Relaxed structures: LaTa2N4

In LaTa2N4, one La atom in 6 was replaced by Y, Lu or Hf. All runs used one cell of 42 atoms, in which the atoms and the lattice relaxed.

LaTa2N4 (Cmcm), relaxed in HSE06:
{"group": "Cmcm", "cell": {"a": 3.183, "b": 10.288, "c": 10.524}, "sites": [["La", "4c", 0, 0.1161, 0.25], ["N", "4a", 0, 0, 0], ["N", "4c", 0, 0.4267, 0.25], ["N", "8f", 0, 0.2642, 0.6055], ["Ta", "8f", 0, 0.3706, 0.0649]]}

LaTa2N4 (Cmcm), relaxed in HISS:
{"group": "Cmcm", "cell": {"a": 3.177, "b": 10.264, "c": 10.506}, "sites": [["La", "4c", 0, 0.1163, 0.25], ["N", "4a", 0, 0, 0], ["N", "4c", 0, 0.4267, 0.25], ["N", "8f", 0, 0.2645, 0.6046], ["Ta", "8f", 0, 0.3705, 0.0651]]}

Y substituting for La in LaTa2N4 (Cmcm), 1 in 6, relaxed in r2SCAN:
{"group": "Amm2", "cell": {"a": 10.527, "b": 9.549, "c": 10.294}, "sites": [["La", "2a", 0, 0, 0.4516], ["La", "4d", 0, 0.1662, 0.9489], ["La", "4e", 0.5, 0.1674, 0.7173], ["N", "2a", 0, 0, 0.7574], ["N", "2b", 0.5, 0, 0.9044], ["N", "4c", 0.144, 0, 0.0702], ["N", "4c", 0.2503, 0, 0.3341], ["N", "4c", 0.3557, 0, 0.5961], ["N", "4d", 0, 0.166, 0.2608], ["N", "4e", 0.5, 0.1623, 0.3991], ["N", "8f", 0.1466, 0.1687, 0.5696], ["N", "8f", 0.2506, 0.1661, 0.8338], ["N", "8f", 0.3599, 0.1619, 0.0997], ["Ta", "4c", 0.1869, 0, 0.7053], ["Ta", "4c", 0.3184, 0, 0.9673], ["Ta", "8f", 0.1851, 0.1662, 0.2039], ["Ta", "8f", 0.3157, 0.1653, 0.4608], ["Y", "2b", 0.5, 0, 0.2172]]}

Y substituting for La in LaTa2N4 (Cmcm), 1 in 6, relaxed in PBEsol:
{"group": "Amm2", "cell": {"a": 10.454, "b": 9.481, "c": 10.243}, "sites": [["La", "2a", 0, 0, 0.4503], ["La", "4d", 0, 0.1663, 0.9484], ["La", "4e", 0.5, 0.167, 0.7186], ["N", "2a", 0, 0, 0.758], ["N", "2b", 0.5, 0, 0.905], ["N", "4c", 0.1424, 0, 0.0701], ["N", "4c", 0.2499, 0, 0.3342], ["N", "4c", 0.3577, 0, 0.5963], ["N", "4d", 0, 0.1663, 0.2608], ["N", "4e", 0.5, 0.162, 0.3984], ["N", "8f", 0.1446, 0.1682, 0.5695], ["N", "8f", 0.2507, 0.1664, 0.8338], ["N", "8f", 0.3614, 0.1629, 0.0996], ["Ta", "4c", 0.1869, 0, 0.7047], ["Ta", "4c", 0.3172, 0, 0.9665], ["Ta", "8f", 0.1856, 0.1662, 0.2039], ["Ta", "8f", 0.3157, 0.1657, 0.4617], ["Y", "2b", 0.5, 0, 0.2164]]}

Y substituting for La in LaTa2N4 (Cmcm), 1 in 6, relaxed in HSE06:
{"group": "Amm2", "cell": {"a": 10.491, "b": 9.519, "c": 10.261}, "sites": [["La", "2a", 0, 0, 0.4515], ["La", "4d", 0, 0.1663, 0.9489], ["La", "4e", 0.5, 0.1675, 0.7174], ["N", "2a", 0, 0, 0.7579], ["N", "2b", 0.5, 0, 0.9041], ["N", "4c", 0.144, 0, 0.0693], ["N", "4c", 0.2501, 0, 0.3341], ["N", "4c", 0.3558, 0, 0.597], ["N", "4d", 0, 0.166, 0.2611], ["N", "4e", 0.5, 0.1623, 0.399], ["N", "8f", 0.1463, 0.1686, 0.5688], ["N", "8f", 0.2506, 0.1663, 0.8338], ["N", "8f", 0.3598, 0.1621, 0.1004], ["Ta", "4c", 0.1869, 0, 0.7052], ["Ta", "4c", 0.3181, 0, 0.9669], ["Ta", "8f", 0.1852, 0.1662, 0.204], ["Ta", "8f", 0.3157, 0.1654, 0.461], ["Y", "2b", 0.5, 0, 0.2173]]}

Y substituting for La in LaTa2N4 (Cmcm), 1 in 6, relaxed in HISS:
{"group": "Amm2", "cell": {"a": 10.468, "b": 9.503, "c": 10.235}, "sites": [["La", "2a", 0, 0, 0.452], ["La", "4d", 0, 0.1662, 0.949], ["La", "4e", 0.5, 0.1675, 0.7169], ["N", "2a", 0, 0, 0.7579], ["N", "2b", 0.5, 0, 0.9037], ["N", "4c", 0.145, 0, 0.0688], ["N", "4c", 0.2503, 0, 0.334], ["N", "4c", 0.3547, 0, 0.5975], ["N", "4d", 0, 0.1659, 0.2614], ["N", "4e", 0.5, 0.1623, 0.3989], ["N", "8f", 0.1473, 0.1688, 0.5682], ["N", "8f", 0.2506, 0.1663, 0.8338], ["N", "8f", 0.3589, 0.1617, 0.1011], ["Ta", "4c", 0.187, 0, 0.7051], ["Ta", "4c", 0.3185, 0, 0.9671], ["Ta", "8f", 0.1851, 0.1663, 0.2039], ["Ta", "8f", 0.3157, 0.1655, 0.4609], ["Y", "2b", 0.5, 0, 0.2179]]}

Lu substituting for La in LaTa2N4 (Cmcm), 1 in 6, relaxed in r2SCAN:
{"group": "Amm2", "cell": {"a": 10.519, "b": 9.537, "c": 10.286}, "sites": [["La", "2a", 0, 0, 0.4523], ["La", "4d", 0, 0.1661, 0.9486], ["La", "4e", 0.5, 0.1679, 0.7174], ["Lu", "2b", 0.5, 0, 0.2161], ["N", "2a", 0, 0, 0.7565], ["N", "2b", 0.5, 0, 0.9033], ["N", "4c", 0.1438, 0, 0.0702], ["N", "4c", 0.2493, 0, 0.3348], ["N", "4c", 0.3558, 0, 0.596], ["N", "4d", 0, 0.1659, 0.2611], ["N", "4e", 0.5, 0.16, 0.3964], ["N", "8f", 0.1473, 0.1694, 0.5695], ["N", "8f", 0.2509, 0.1661, 0.8339], ["N", "8f", 0.3614, 0.1598, 0.101], ["Ta", "4c", 0.1875, 0, 0.7058], ["Ta", "4c", 0.3196, 0, 0.9688], ["Ta", "8f", 0.185, 0.166, 0.204], ["Ta", "8f", 0.3159, 0.1645, 0.46]]}

Lu substituting for La in LaTa2N4 (Cmcm), 1 in 6, relaxed in PBEsol:
{"group": "Amm2", "cell": {"a": 10.447, "b": 9.468, "c": 10.236}, "sites": [["La", "2a", 0, 0, 0.4509], ["La", "4d", 0, 0.1662, 0.9483], ["La", "4e", 0.5, 0.1675, 0.7189], ["Lu", "2b", 0.5, 0, 0.2148], ["N", "2a", 0, 0, 0.7573], ["N", "2b", 0.5, 0, 0.9042], ["N", "4c", 0.1423, 0, 0.0701], ["N", "4c", 0.2487, 0, 0.335], ["N", "4c", 0.3579, 0, 0.5963], ["N", "4d", 0, 0.1662, 0.261], ["N", "4e", 0.5, 0.1595, 0.3957], ["N", "8f", 0.1452, 0.1688, 0.5694], ["N", "8f", 0.251, 0.1664, 0.8339], ["N", "8f", 0.3627, 0.1612, 0.1007], ["Ta", "4c", 0.1874, 0, 0.7051], ["Ta", "4c", 0.318, 0, 0.9676], ["Ta", "8f", 0.1856, 0.166, 0.204], ["Ta", "8f", 0.316, 0.1651, 0.4612]]}

Lu substituting for La in LaTa2N4 (Cmcm), 1 in 6, relaxed in HSE06:
{"group": "Amm2", "cell": {"a": 10.485, "b": 9.51, "c": 10.254}, "sites": [["La", "2a", 0, 0, 0.452], ["La", "4d", 0, 0.1662, 0.9487], ["La", "4e", 0.5, 0.1679, 0.7174], ["Lu", "2b", 0.5, 0, 0.2164], ["N", "2a", 0, 0, 0.7573], ["N", "2b", 0.5, 0, 0.9032], ["N", "4c", 0.1439, 0, 0.0692], ["N", "4c", 0.2491, 0, 0.3347], ["N", "4c", 0.3559, 0, 0.597], ["N", "4d", 0, 0.1659, 0.2613], ["N", "4e", 0.5, 0.1605, 0.3969], ["N", "8f", 0.1468, 0.1692, 0.5687], ["N", "8f", 0.2509, 0.1663, 0.8338], ["N", "8f", 0.3609, 0.1604, 0.1014], ["Ta", "4c", 0.1874, 0, 0.7055], ["Ta", "4c", 0.319, 0, 0.968], ["Ta", "8f", 0.1851, 0.1661, 0.204], ["Ta", "8f", 0.3158, 0.1648, 0.4604]]}

Lu substituting for La in LaTa2N4 (Cmcm), 1 in 6, relaxed in HISS:
{"group": "Amm2", "cell": {"a": 10.461, "b": 9.495, "c": 10.229}, "sites": [["La", "2a", 0, 0, 0.4526], ["La", "4d", 0, 0.1661, 0.9488], ["La", "4e", 0.5, 0.168, 0.7169], ["Lu", "2b", 0.5, 0, 0.2173], ["N", "2a", 0, 0, 0.7573], ["N", "2b", 0.5, 0, 0.9026], ["N", "4c", 0.1449, 0, 0.0686], ["N", "4c", 0.2492, 0, 0.3347], ["N", "4c", 0.3548, 0, 0.5974], ["N", "4d", 0, 0.1658, 0.2618], ["N", "4e", 0.5, 0.1606, 0.3968], ["N", "8f", 0.1478, 0.1694, 0.568], ["N", "8f", 0.2509, 0.1663, 0.8338], ["N", "8f", 0.3601, 0.16, 0.1022], ["Ta", "4c", 0.1876, 0, 0.7055], ["Ta", "4c", 0.3195, 0, 0.9683], ["Ta", "8f", 0.1851, 0.1662, 0.204], ["Ta", "8f", 0.3158, 0.1649, 0.4602]]}

Hf substituting for La in LaTa2N4 (Cmcm), 1 in 6, relaxed in r2SCAN:
{"group": "Amm2", "cell": {"a": 10.494, "b": 9.535, "c": 10.268}, "sites": [["Hf", "2b", 0.5, 0, 0.2059], ["La", "2a", 0, 0, 0.4544], ["La", "4d", 0, 0.1654, 0.9489], ["La", "4e", 0.5, 0.1669, 0.7179], ["N", "2a", 0, 0, 0.7544], ["N", "2b", 0.5, 0, 0.9042], ["N", "4c", 0.1442, 0, 0.0714], ["N", "4c", 0.2475, 0, 0.3366], ["N", "4c", 0.3567, 0, 0.5945], ["N", "4d", 0, 0.1656, 0.2614], ["N", "4e", 0.5, 0.1532, 0.3868], ["N", "8f", 0.1496, 0.1715, 0.5697], ["N", "8f", 0.2511, 0.1658, 0.8342], ["N", "8f", 0.3665, 0.1539, 0.1059], ["Ta", "4c", 0.1886, 0, 0.707], ["Ta", "4c", 0.3189, 0, 0.9684], ["Ta", "8f", 0.1846, 0.1663, 0.2058], ["Ta", "8f", 0.3157, 0.1623, 0.4582]]}

Hf substituting for La in LaTa2N4 (Cmcm), 1 in 6, relaxed in PBEsol:
{"group": "Amm2", "cell": {"a": 10.43, "b": 9.456, "c": 10.216}, "sites": [["Hf", "2b", 0.5, 0, 0.2045], ["La", "2a", 0, 0, 0.4528], ["La", "4d", 0, 0.1656, 0.9486], ["La", "4e", 0.5, 0.1664, 0.7199], ["N", "2a", 0, 0, 0.7551], ["N", "2b", 0.5, 0, 0.906], ["N", "4c", 0.1428, 0, 0.0716], ["N", "4c", 0.2476, 0, 0.3367], ["N", "4c", 0.3589, 0, 0.5949], ["N", "4d", 0, 0.1661, 0.2609], ["N", "4e", 0.5, 0.1522, 0.386], ["N", "8f", 0.1473, 0.1704, 0.5696], ["N", "8f", 0.2513, 0.1663, 0.8343], ["N", "8f", 0.3675, 0.1564, 0.1046], ["Ta", "4c", 0.1882, 0, 0.7063], ["Ta", "4c", 0.3172, 0, 0.9669], ["Ta", "8f", 0.1853, 0.1662, 0.2059], ["Ta", "8f", 0.3163, 0.1636, 0.4601]]}

Hf substituting for La in LaTa2N4 (Cmcm), 1 in 6, relaxed in HSE06:
{"group": "Amm2", "cell": {"a": 10.455, "b": 9.507, "c": 10.235}, "sites": [["Hf", "2b", 0.5, 0, 0.2067], ["La", "2a", 0, 0, 0.4542], ["La", "4d", 0, 0.1655, 0.9489], ["La", "4e", 0.5, 0.167, 0.7181], ["N", "2a", 0, 0, 0.7551], ["N", "2b", 0.5, 0, 0.9042], ["N", "4c", 0.1441, 0, 0.0705], ["N", "4c", 0.2477, 0, 0.3363], ["N", "4c", 0.3569, 0, 0.5957], ["N", "4d", 0, 0.1655, 0.2617], ["N", "4e", 0.5, 0.1533, 0.3868], ["N", "8f", 0.1491, 0.1712, 0.5688], ["N", "8f", 0.2511, 0.1662, 0.834], ["N", "8f", 0.3663, 0.1545, 0.1062], ["Ta", "4c", 0.1887, 0, 0.7069], ["Ta", "4c", 0.3184, 0, 0.9678], ["Ta", "8f", 0.1849, 0.1663, 0.2059], ["Ta", "8f", 0.3156, 0.1627, 0.4587]]}

Hf substituting for La in LaTa2N4 (Cmcm), 1 in 6, relaxed in HISS:
{"group": "Amm2", "cell": {"a": 10.43, "b": 9.501, "c": 10.204}, "sites": [["Hf", "2b", 0.5, 0, 0.2093], ["La", "2a", 0, 0, 0.4551], ["La", "4d", 0, 0.1653, 0.9488], ["La", "4e", 0.5, 0.167, 0.7172], ["N", "2a", 0, 0, 0.7552], ["N", "2b", 0.5, 0, 0.9033], ["N", "4c", 0.1452, 0, 0.0696], ["N", "4c", 0.2482, 0, 0.3361], ["N", "4c", 0.3554, 0, 0.5963], ["N", "4d", 0, 0.1652, 0.2629], ["N", "4e", 0.5, 0.1535, 0.3866], ["N", "8f", 0.15, 0.1719, 0.5678], ["N", "8f", 0.2513, 0.1661, 0.8338], ["N", "8f", 0.3654, 0.1537, 0.1075], ["Ta", "4c", 0.1893, 0, 0.707], ["Ta", "4c", 0.3189, 0, 0.968], ["Ta", "8f", 0.1849, 0.1664, 0.2057], ["Ta", "8f", 0.3153, 0.1631, 0.4582]]}
